SrFe2Ta2O9 (Cmc21)

The starting structure is that of BaBi2Nb2O9 (Cmc21), with Bi replaced by Fe, Ba replaced by Sr, and Nb replaced by Ta.

Method
VASP relaxed the atoms and the lattice in PBE+U, with PBE PAW potentials (O, Fe_pv, Sr_sv, Ta_pv), a 520 eV cutoff, Gaussian smearing of 0.05 eV, U = 5.3 eV on Fe d and 4×4×4 k-points along the computed cell's own vectors. r2SCAN was run once at that geometry, with no U, from the same starting spins. The spins are collinear and spin–orbit coupling is left out, so no moment has an orbital part. An atom's moment is the part within a sphere round it, so the atoms' moments needn't add up to the cell's. In a test, such moments on V to Ni lay typically 0.2 to 0.4 μB from measured ordered moments. In a test, a search of spin orders like the one below ended with antiparallel spins for three in four known antiferromagnets, and with parallel ones for seven in eight ferromagnets.

Computing times, on virtual CPUs of a shared server
Method | k-points | Work | Runs | Total CPU time
PBE+U (VASP) | 4×4×4 | 1 cell of 28 atoms, relaxed | 9 | 7.3 h
r2SCAN (VASP) | 4×4×4 | 1 cell of 28 atoms, fixed geometry | 1 | 2 h
A total includes any relaxation, mostly from another method's geometry, and further runs for band edges, spin states, other properties or references, whose cells and meshes can differ.

The atoms moved far, or the cell changed much in shape, as it relaxed. So its bonds may not be those of the starting structure. The PBE+U formation energy is against the pure elements, each relaxed by the same method but with no U on Fe. It includes the fitted corrections of Wang et al. (2021) that the Materials Project uses: −0.687 eV for each O and −2.256 eV for each Fe. In a test on known compounds, such values lay typically 0.05 eV per atom from measured enthalpies, and over 0.18 in one case of ten. It doesn't show whether the crystal is stable against other compounds.

Results
Property | Method and value
Net spin moment of the 28-atom cell | PBE+U gives 0.00 μB, r2SCAN gives 0.00 μB
Formation energy | PBE+U gives −2.801 eV/atom
Volume | PBE+U gives 14.85 Å³ per atom

In PBE+U the state given has antiparallel spins that cancel, and a gap at the computed k-points. Its spins started with sizes of 5 μB on Fe. The crystal was first relaxed from a start with parallel spins, and two other patterns of signs were then tried at that geometry. The lower lay 130 meV per atom of Fe below the first state, so it was relaxed in its turn and is the one given. The first had parallel spins, with a net moment of 20.00 μB for this cell. An order that wasn't tried may lie lower. The relaxation kept the symmetry of the atoms and their starting spins. Any distortions of under 0.02 Å were then averaged out.

Structure
The crystal is orthorhombic (Cmc21). Its 28-atom cell in extended XYZ format, in Å:
28
Lattice="0 5.6719 0 0 0 5.5551 13.1985 -2.836 0" pbc="T T T"
O 6.906 -0.676 5.461
O 1.819 2.838 0.618
O 4.004 1.528 2.002
O 1.819 2.834 3.395
O 11.25 2.838 0.615
O 1.949 0.002 0.615
O 4.004 4.144 4.78
O 9.195 1.308 4.78
O 11.25 2.834 3.392
O 1.949 -0.002 3.392
O 11.379 0.002 0.618
O 11.379 -0.002 3.395
O 6.293 3.512 2.684
O 6.293 2.16 5.461
O 6.906 0.676 2.684
O 9.195 -1.308 2.002
O 0 4.348 4.779
O 0 1.324 2.002
Fe 7.44 -0.935 1.76
Fe 7.44 0.935 4.537
Fe 5.758 3.771 4.537
Fe 5.758 1.901 1.76
Sr 0 4.269 2.012
Sr 0 1.403 4.789
Ta 11.108 -1.417 2.014
Ta 11.108 1.417 4.792
Ta 2.091 1.419 2.014
Ta 2.091 4.253 4.792

Spin moments in μB, in the same order of atoms:
PBE+U: 0.08 −0.01 −0.16 −0.01 0.01 −0.01 −0.16 0.16 0.01 −0.01 0.01 0.01 −0.08 −0.08 0.08 0.16 0.00 0.00 4.20 4.20 −4.20 −4.20 0.00 0.00 0.02 0.02 −0.02 −0.02
r2SCAN: 0.10 −0.01 −0.21 −0.01 0.01 −0.01 −0.21 0.21 0.01 −0.01 0.01 0.01 −0.10 −0.10 0.10 0.21 0.00 0.00 3.96 3.96 −3.96 −3.96 0.00 0.00 0.03 0.03 −0.03 −0.03